Relaxed structures: V3PdN

In V3PdN, one N atom in 7 was replaced by O or S. All runs used one cell of 35 atoms, in which the atoms and the lattice relaxed.

V3PdN (R-3m), relaxed in r2SCAN:
{"group": "R-3m", "cell": {"a": 5.534, "c": 6.78}, "sites": [["N", "3b", 0, 0, 0.5], ["Pd", "3a", 0, 0, 0], ["V", "9e", 0, 0.5, 0]]}

V3PdN (R-3m), relaxed in PBEsol:
{"group": "R-3m", "cell": {"a": 5.5, "c": 6.741}, "sites": [["N", "3b", 0, 0, 0.5], ["Pd", "3a", 0, 0, 0], ["V", "9e", 0, 0.5, 0]]}

V3PdN (R-3m), relaxed in HSE06:
{"group": "R-3m", "cell": {"a": 5.495, "c": 6.745}, "sites": [["N", "3b", 0, 0, 0.5], ["Pd", "3a", 0, 0, 0], ["V", "9e", 0, 0.5, 0]]}

V3PdN (R-3m), relaxed in HSE12s:
{"group": "R-3m", "cell": {"a": 5.474, "c": 6.728}, "sites": [["N", "3b", 0, 0, 0.5], ["Pd", "3a", 0, 0, 0], ["V", "9e", 0, 0.5, 0]]}

O substituting for N in V3PdN (R-3m), 1 in 7, relaxed in r2SCAN:
{"group": "R-3", "cell": {"a": 14.649, "c": 6.775}, "sites": [["N", "18f", 0.0481, 0.2386, 0.1657], ["O", "3b", 0, 0, 0.5], ["Pd", "3a", 0, 0, 0], ["Pd", "18f", 0.0475, 0.2379, 0.6663], ["V", "9e", 0, 0.5, 0], ["V", "18f", 0.024, 0.1201, 0.3315], ["V", "18f", 0.0242, 0.6193, 0.3339], ["V", "18f", 0.0712, 0.857, 0.9998]]}

O substituting for N in V3PdN (R-3m), 1 in 7, relaxed in PBEsol:
{"group": "R-3", "cell": {"a": 14.551, "c": 6.747}, "sites": [["N", "18f", 0.0478, 0.2384, 0.1663], ["O", "3b", 0, 0, 0.5], ["Pd", "3a", 0, 0, 0], ["Pd", "18f", 0.0476, 0.238, 0.6666], ["V", "9e", 0, 0.5, 0], ["V", "18f", 0.0239, 0.6191, 0.3335], ["V", "18f", 0.024, 0.12, 0.3319], ["V", "18f", 0.0713, 0.8571, 0.9999]]}

O substituting for N in V3PdN (R-3m), 1 in 7, relaxed in HSE06:
{"group": "R-3", "cell": {"a": 14.545, "c": 6.742}, "sites": [["N", "18f", 0.0487, 0.2392, 0.1646], ["O", "3b", 0, 0, 0.5], ["Pd", "3a", 0, 0, 0], ["Pd", "18f", 0.0475, 0.2378, 0.6663], ["V", "9e", 0, 0.5, 0], ["V", "18f", 0.0237, 0.1201, 0.3311], ["V", "18f", 0.0248, 0.6198, 0.3348], ["V", "18f", 0.0708, 0.8566, 0.9992]]}

S substituting for N in V3PdN (R-3m), 1 in 7, relaxed in r2SCAN:
{"group": "R-3", "cell": {"a": 14.814, "c": 6.864}, "sites": [["N", "18f", 0.0537, 0.2474, 0.1497], ["Pd", "3a", 0, 0, 0], ["Pd", "18f", 0.0471, 0.2357, 0.6633], ["S", "3b", 0, 0, 0.5], ["V", "9e", 0, 0.5, 0], ["V", "18f", 0.0263, 0.6234, 0.3477], ["V", "18f", 0.0264, 0.1314, 0.3113], ["V", "18f", 0.0709, 0.8514, 0.9984]]}

S substituting for N in V3PdN (R-3m), 1 in 7, relaxed in PBEsol:
{"group": "R-3", "cell": {"a": 14.72, "c": 6.819}, "sites": [["N", "18f", 0.0523, 0.246, 0.1523], ["Pd", "3a", 0, 0, 0], ["Pd", "18f", 0.0473, 0.2362, 0.664], ["S", "3b", 0, 0, 0.5], ["V", "9e", 0, 0.5, 0], ["V", "18f", 0.0253, 0.6226, 0.3451], ["V", "18f", 0.0263, 0.1304, 0.3132], ["V", "18f", 0.0716, 0.8526, 0.9987]]}

S substituting for N in V3PdN (R-3m), 1 in 7, relaxed in HSE06 (doubtful: the cells may differ in a second way, such as a distortion that only some of them made, so their differences needn't come from the stated change):
{"group": "R-3", "cell": {"a": 14.769, "c": 6.817}, "sites": [["N", "18f", 0.0573, 0.25, 0.1432], ["Pd", "3a", 0, 0, 0], ["Pd", "18f", 0.0455, 0.2342, 0.657], ["S", "3b", 0, 0, 0.5], ["V", "9e", 0, 0.5, 0], ["V", "18f", 0.0215, 0.1323, 0.3059], ["V", "18f", 0.0296, 0.6243, 0.3569], ["V", "18f", 0.0676, 0.847, 0.0016]]}

S substituting for N in V3PdN (R-3m), 1 in 7, relaxed in HSE12s (doubtful: the cells may differ in a second way, such as a distortion that only some of them made, so their differences needn't come from the stated change):
{"group": "R-3", "cell": {"a": 14.869, "c": 6.727}, "sites": [["N", "18f", 0.058, 0.2507, 0.1414], ["Pd", "3a", 0, 0, 0], ["Pd", "18f", 0.0411, 0.235, 0.6528], ["S", "3b", 0, 0, 0.5], ["V", "9e", 0, 0.5, 0], ["V", "18f", 0.0084, 0.1284, 0.3024], ["V", "18f", 0.0322, 0.6213, 0.3617], ["V", "18f", 0.0668, 0.8476, 0.0014]]}
